Relaxed structures: PdNi3Si4

A uniaxial stress strained PdNi3Si4 along [001]. Positive strain is tensile. Indices refer to the conventional cell of the ordered crystal (Pm). The atoms and the rest of the lattice relaxed, so that the only stress is the imposed one.

PdNi3Si4 (Pm), -1.2% uniaxial strain along [001], relaxed in PBEsol:
{"group": "Pm", "cell": {"a": 5.244, "b": 3.382, "c": 5.625, "beta": 90.25}, "sites": [["Ni", "1a", 0.013, 0, 0.8123], ["Ni", "1a", 0.5058, 0, 0.6938], ["Ni", "1b", 0.9933, 0.5, 0.1836], ["Pd", "1b", 0.4929, 0.5, 0.3155], ["Si", "1a", 0.1627, 0, 0.4233], ["Si", "1a", 0.6904, 0, 0.0698], ["Si", "1b", 0.3146, 0.5, 0.905], ["Si", "1b", 0.8273, 0.5, 0.5967]]}

PdNi3Si4 (Pm), +1.2% uniaxial strain along [001], relaxed in PBEsol:
{"group": "Pm", "cell": {"a": 5.246, "b": 3.327, "c": 5.762, "beta": 90.29}, "sites": [["Ni", "1a", 0.012, 0, 0.8106], ["Ni", "1a", 0.5051, 0, 0.6947], ["Ni", "1b", 0.9945, 0.5, 0.1851], ["Pd", "1b", 0.4941, 0.5, 0.3136], ["Si", "1a", 0.1638, 0, 0.4282], ["Si", "1a", 0.6917, 0, 0.0652], ["Si", "1b", 0.3138, 0.5, 0.9099], ["Si", "1b", 0.8249, 0.5, 0.5927]]}

PdNi3Si4 (Pm), +2.4% uniaxial strain along [001], relaxed in PBEsol:
{"group": "Pm", "cell": {"a": 5.248, "b": 3.301, "c": 5.83, "beta": 90.3}, "sites": [["Ni", "1a", 0.0115, 0, 0.8097], ["Ni", "1a", 0.5047, 0, 0.6953], ["Ni", "1b", 0.9951, 0.5, 0.1858], ["Pd", "1b", 0.4947, 0.5, 0.3127], ["Si", "1a", 0.1643, 0, 0.4303], ["Si", "1a", 0.6923, 0, 0.0632], ["Si", "1b", 0.3134, 0.5, 0.9121], ["Si", "1b", 0.8239, 0.5, 0.5908]]}

PdNi3Si4 (Pm), +2.4% uniaxial strain along [001], other dimensions held, relaxed in PBEsol:
{"group": "Pm", "cell": {"a": 5.246, "b": 3.353, "c": 5.83, "beta": 90.27}, "sites": [["Ni", "1a", 0.0112, 0, 0.8088], ["Ni", "1a", 0.5045, 0, 0.6959], ["Ni", "1b", 0.9953, 0.5, 0.1862], ["Pd", "1b", 0.495, 0.5, 0.3124], ["Si", "1a", 0.1649, 0, 0.4287], ["Si", "1a", 0.6927, 0, 0.0652], ["Si", "1b", 0.3127, 0.5, 0.9102], ["Si", "1b", 0.8238, 0.5, 0.5925]]}
